Relaxed structures: Sc3IrIn2Al3

In Sc3IrIn2Al3, every Ir atom was replaced by Cu or Au. Each began in the structure of Sc3IrIn2Al3, and the atoms and the lattice relaxed within its symmetry.

Sc3IrIn2Al3 (P-62m), relaxed in PBEsol (our DFT code):
{"group": "P-62m", "cell": {"a": 6.906, "c": 4.161}, "sites": [["Al", "3g", 0, 0.7724, 0.5], ["In", "2d", "1/3", "2/3", 0.5], ["Ir", "1a", 0, 0, 0], ["Sc", "3f", 0, 0.3981, 0]]}

Sc3IrIn2Al3 (P-62m), relaxed in TM (VASP):
{"group": "P-62m", "cell": {"a": 6.889, "c": 4.188}, "sites": [["Al", "3g", 0, 0.7735, 0.5], ["In", "2d", "1/3", "2/3", 0.5], ["Ir", "1a", 0, 0, 0], ["Sc", "3f", 0, 0.4021, 0]]}

Sc3CuIn2Al3 (P-62m), relaxed in PBEsol (our DFT code):
{"group": "P-62m", "cell": {"a": 6.948, "c": 4.054}, "sites": [["Al", "3g", 0, 0.7704, 0.5], ["Cu", "1a", 0, 0, 0], ["In", "2d", "1/3", "2/3", 0.5], ["Sc", "3f", 0, 0.3959, 0]]}

Sc3AuIn2Al3 (P-62m), relaxed in PBEsol (our DFT code):
{"group": "P-62m", "cell": {"a": 6.966, "c": 4.165}, "sites": [["Al", "3g", 0, 0.7633, 0.5], ["Au", "1a", 0, 0, 0], ["In", "2d", "1/3", "2/3", 0.5], ["Sc", "3f", 0, 0.4096, 0]]}

Sc3AuIn2Al3 (P-62m), relaxed in TM (VASP):
{"group": "P-62m", "cell": {"a": 6.959, "c": 4.192}, "sites": [["Al", "3g", 0, 0.7646, 0.5], ["Au", "1a", 0, 0, 0], ["In", "2d", "1/3", "2/3", 0.5], ["Sc", "3f", 0, 0.411, 0]]}
